Computed properties of V6AlSn (Amm2)

The starting structure is a calculated one from the Alexandria database (agm003771869).

We optimised the atoms and lattice with plane-wave r2SCAN in our DFT code, keeping the symmetry. We then ran the hybrid HSE06 (our DFT code) on the result. For comparison we relaxed it with PBEsol (our DFT code) and the machine-learned potential PET-OMat-S.

Computing times, on virtual CPUs of a shared AMD EPYC server
Method | k-points | One run
r2SCAN (our DFT code) | 8×7×7 | 83 s on 1 CPU
PBEsol (our DFT code) | 8×7×7 | 55 s on 1 CPU
r2SCAN+rVV10 (VASP) | 8×7×7 | not given
TM (VASP) | 8×7×7 | not given
HSE06 (our DFT code) | 7×6×6 | 69 s on 4 CPUs
HISS (our DFT code) | 7×6×6 | 89 s on 4 CPUs
PET-OMat-S | n/a | under 1 s on 1 CPU
One run is the wall time to compute the 8-atom cell from scratch, at fixed geometry with those k-points, plus any analysis of its bands, orbitals and charges, which differs between methods.

HSE06 tends to make a metal's bands too wide and its moments too large, so a GGA is often nearer to measurement. The density of states is a broadened average over interpolated bands, and can be 20% or more from the value at the Fermi level itself.

The crystal is orthorhombic (Amm2). Its primitive cell in POSCAR format:
V6AlSn
1.0
4.3298 0 0
0 2.9668 4.4936
0 -2.9668 4.4936
Al V Sn
1 6 1
Direct
0 0.5173 0.5173
0 0.0005 0.0005
0.5 0.7371 0.7371
0 0.5388 0.993
0 0.993 0.5388
0.5 0.7283 0.221
0.5 0.221 0.7283
0.5 0.2212 0.2212

At 0 K, r2SCAN finds no imaginary vibration in a supercell of 96 atoms.

Property | r2SCAN | HSE06 | PBEsol | PET-OMat-S
Formation energy (eV/atom) | −0.138 | n/a | −0.112 | −0.100
Volume per atom (Å³) | 14.43 | n/a | 14.16 | 14.68
Bulk modulus (GPa) | n/a | n/a | 168 | 151
Density of states at E_F (states/eV per atom) | 0.78 | 0.47 | 0.86 | n/a
Shear modulus (GPa) | n/a | n/a | 72 | 62
Debye temperature from elasticity (K) | n/a | n/a | 453 | 424
Highest phonon at Γ (cm⁻¹) | n/a | n/a | 373 | 350

It has no band gap in r2SCAN, and the states at the Fermi level are mainly V d. It has none in HSE06 or HISS either.